Relaxed structures: Fe3Ge

The amount of Ag in Fe3Ge was varied, by putting it in place of one Ge atom in cells of 32 and 16 atoms. In each cell the atoms and the lattice relaxed.

Fe3Ge (Pm-3m), spin-polarized, relaxed in HSE03 (doubtful):
{"group": "Pm-3m", "cell": {"a": 3.716}, "sites": [["Fe", "3c", 0, 0.5, 0.5], ["Ge", "1a", 0, 0, 0]]}

Ag substituting for Ge in Fe3Ge (Pm-3m), 12.5% Ag, spin-polarized, relaxed in PBEsol:
{"group": "Pm-3m", "cell": {"a": 7.203}, "sites": [["Ag", "1a", 0, 0, 0], ["Fe", "12i", 0, 0.2535, 0.2535], ["Fe", "12j", 0.2511, 0.2511, 0.5], ["Ge", "1b", 0.5, 0.5, 0.5], ["Ge", "3c", 0, 0.5, 0.5], ["Ge", "3d", 0, 0, 0.5]]}

Ag substituting for Ge in Fe3Ge (Pm-3m), 12.5% Ag, spin-polarized, relaxed in r2SCAN:
{"group": "Pm-3m", "cell": {"a": 7.33}, "sites": [["Ag", "1a", 0, 0, 0], ["Fe", "12i", 0, 0.2536, 0.2536], ["Fe", "12j", 0.2512, 0.2512, 0.5], ["Ge", "1b", 0.5, 0.5, 0.5], ["Ge", "3c", 0, 0.5, 0.5], ["Ge", "3d", 0, 0, 0.5]]}

Ag substituting for Ge in Fe3Ge (Pm-3m), 12.5% Ag, spin-polarized, relaxed in HSE06 (doubtful):
{"group": "Pm-3m", "cell": {"a": 7.462}, "sites": [["Ag", "1a", 0, 0, 0], ["Fe", "12i", 0, 0.2542, 0.2542], ["Fe", "12j", 0.2522, 0.2522, 0.5], ["Ge", "1b", 0.5, 0.5, 0.5], ["Ge", "3c", 0, 0.5, 0.5], ["Ge", "3d", 0, 0, 0.5]]}

Ag substituting for Ge in Fe3Ge (Pm-3m), 12.5% Ag, spin-polarized, relaxed in HSE03 (doubtful):
{"group": "Pm-3m", "cell": {"a": 7.472}, "sites": [["Ag", "1a", 0, 0, 0], ["Fe", "12i", 0, 0.2542, 0.2542], ["Fe", "12j", 0.2521, 0.2521, 0.5], ["Ge", "1b", 0.5, 0.5, 0.5], ["Ge", "3c", 0, 0.5, 0.5], ["Ge", "3d", 0, 0, 0.5]]}

Ag substituting for Ge in Fe3Ge (Pm-3m), 25% Ag, spin-polarized, relaxed in PBEsol:
{"group": "Im-3m", "cell": {"a": 7.234}, "sites": [["Ag", "2a", 0, 0, 0], ["Fe", "24h", 0, 0.2526, 0.2526], ["Ge", "6b", 0, 0, 0.5]]}

Ag substituting for Ge in Fe3Ge (Pm-3m), 25% Ag, spin-polarized, relaxed in r2SCAN:
{"group": "Im-3m", "cell": {"a": 7.367}, "sites": [["Ag", "2a", 0, 0, 0], ["Fe", "24h", 0, 0.2523, 0.2523], ["Ge", "6b", 0, 0, 0.5]]}

Ag substituting for Ge in Fe3Ge (Pm-3m), 25% Ag, spin-polarized, relaxed in HSE06 (doubtful):
{"group": "Im-3m", "cell": {"a": 7.485}, "sites": [["Ag", "2a", 0, 0, 0], ["Fe", "24h", 0, 0.2527, 0.2527], ["Ge", "6b", 0, 0, 0.5]]}

Ag substituting for Ge in Fe3Ge (Pm-3m), 25% Ag, spin-polarized, relaxed in HSE03 (doubtful):
{"group": "Im-3m", "cell": {"a": 7.494}, "sites": [["Ag", "2a", 0, 0, 0], ["Fe", "24h", 0, 0.2526, 0.2526], ["Ge", "6b", 0, 0, 0.5]]}
